Relaxed structures: Pt7Ag4

Films of Pt7Ag4 with (001) faces were cut to different thicknesses. Each has the bulk's composition, and bare surfaces. Indices refer to the conventional cell of the ordered crystal (C2/m). On the cubic axes of the simpler crystal in which Ag and Pt aren't told apart, (001) is of the type {533}. The in-plane lattice was held at the bulk's, and all atoms relaxed.

The (001) surface of Pt7Ag4 (C2/m), 6.7 Å film, relaxed in r2SCAN:
11
Lattice="2.7704 0 0 -1.3852 9.3182 0 0 0 19.063" pbc="T T F"
Pt 1.385 5.078 6.606
Pt 0 7.224 7.216
Ag 1.385 2.57 7.611
Pt 0 0.148 7.684
Ag 0 4.774 9.046
Pt 1.385 7.575 9.531
Ag 1.385 1.058 10.017
Pt 1.385 5.683 11.379
Ag 0 3.262 11.452
Pt 0 7.925 11.847
Pt 0 0.754 12.457

The (001) surface of Pt7Ag4 (C2/m), 6.7 Å film, relaxed in PBEsol:
11
Lattice="2.7573 0 0 -1.3786 9.2205 0 0 0 19.063" pbc="T T F"
Pt 1.379 5.036 6.616
Pt 0 7.179 7.217
Pt 0 0.183 7.695
Ag 1.379 2.582 7.713
Ag 0 4.79 9.033
Pt 1.379 7.495 9.531
Ag 1.379 0.981 10.03
Ag 0 3.188 11.35
Pt 1.379 5.587 11.368
Pt 0 7.812 11.846
Pt 0 0.734 12.447

The (001) surface of Pt7Ag4 (C2/m), 13.4 Å film, relaxed in r2SCAN:
22
Lattice="2.7704 0 0 -1.3852 9.3182 0 0 0 25.7573" pbc="T T F"
Pt 1.385 5.125 6.505
Pt 0 7.293 7.2
Pt 0 0.186 7.676
Ag 1.385 2.652 7.835
Ag 0 5.037 8.921
Pt 1.385 7.513 9.622
Ag 1.385 0.717 10.055
Ag 0 3.052 10.695
Pt 1.385 5.485 11.424
Pt 0 7.884 11.956
Pt 0 0.898 12.587
Pt 1.385 3.19 13.171
Pt 0 5.522 13.801
Pt 1.385 7.921 14.333
Ag 1.385 1.036 15.062
Ag 0 3.371 15.702
Pt 1.385 5.893 16.136
Ag 0 8.369 16.836
Ag 0 1.436 17.922
Pt 1.385 3.902 18.082
Pt 0 6.113 18.557
Pt 1.385 8.281 19.252

The (001) surface of Pt7Ag4 (C2/m), 13.4 Å film, relaxed in PBEsol:
22
Lattice="2.7573 0 0 -1.3786 9.2205 0 0 0 25.7573" pbc="T T F"
Pt 1.379 5.066 6.57
Pt 0 7.23 7.239
Pt 0 0.212 7.725
Ag 1.379 2.641 7.938
Ag 0 4.996 8.96
Pt 1.379 7.432 9.638
Ag 1.379 0.684 10.096
Ag 0 2.999 10.703
Pt 1.379 5.401 11.429
Pt 0 7.777 11.966
Pt 0 0.879 12.598
Pt 1.379 3.166 13.16
Pt 0 5.488 13.791
Pt 1.379 7.864 14.328
Ag 1.379 1.046 15.055
Ag 0 3.361 15.661
Pt 1.379 5.833 16.119
Ag 0 8.269 16.798
Ag 0 1.404 17.819
Pt 1.379 3.833 18.033
Pt 0 6.035 18.518
Pt 1.379 8.199 19.188

The (001) surface of Pt7Ag4 (C2/m), 20.1 Å film, relaxed in r2SCAN:
33
Lattice="2.7704 0 0 -1.3852 9.3182 0 0 0 32.4516" pbc="T T F"
Pt 1.385 5.162 6.481
Pt 0 7.328 7.179
Pt 0 0.222 7.633
Ag 1.385 2.688 7.791
Ag 0 5.076 8.899
Pt 1.385 7.545 9.604
Ag 1.385 0.747 10.005
Ag 0 3.083 10.651
Pt 1.385 5.513 11.414
Pt 0 7.902 11.937
Pt 0 0.922 12.513
Pt 1.385 3.208 13.126
Pt 0 5.511 13.824
Pt 1.385 7.875 14.306
Ag 1.385 0.989 14.966
Ag 0 3.394 15.652
Pt 1.385 5.831 16.226
Ag 0 8.268 16.8
Ag 0 1.355 17.485
Pt 1.385 3.788 18.145
Pt 0 6.151 18.628
Pt 1.385 8.454 19.326
Pt 1.385 1.422 19.938
Pt 0 3.76 20.515
Pt 1.385 6.15 21.038
Ag 0 8.579 21.801
Ag 0 1.597 22.446
Pt 1.385 4.118 22.848
Ag 0 6.586 23.552
Ag 1.385 8.974 24.66
Pt 1.385 2.123 24.819
Pt 0 4.335 25.273
Pt 1.385 6.501 25.971

The (001) surface of Pt7Ag4 (C2/m), 20.1 Å film, relaxed in PBEsol:
33
Lattice="2.7573 0 0 -1.3786 9.2205 0 0 0 32.4516" pbc="T T F"
Pt 1.379 5.045 6.572
Pt 0 7.208 7.244
Pt 0 0.191 7.711
Ag 1.379 2.622 7.929
Ag 0 4.981 8.966
Pt 1.379 7.413 9.647
Ag 1.379 0.663 10.078
Ag 0 2.981 10.691
Pt 1.379 5.384 11.444
Pt 0 7.753 11.975
Pt 0 0.861 12.558
Pt 1.379 3.151 13.147
Pt 0 5.456 13.835
Pt 1.379 7.804 14.335
Ag 1.379 0.986 14.986
Ag 0 3.364 15.646
Pt 1.379 5.77 16.226
Ag 0 8.176 16.806
Ag 0 1.334 17.465
Pt 1.379 3.736 18.117
Pt 0 6.084 18.616
Pt 1.379 8.389 19.304
Pt 1.379 1.459 19.893
Pt 0 3.788 20.477
Pt 1.379 6.156 21.007
Ag 0 8.56 21.761
Ag 0 1.656 22.374
Pt 1.379 4.127 22.805
Ag 0 6.559 23.486
Ag 1.379 8.918 24.522
Pt 1.379 2.128 24.74
Pt 0 4.332 25.208
Pt 1.379 6.495 25.879
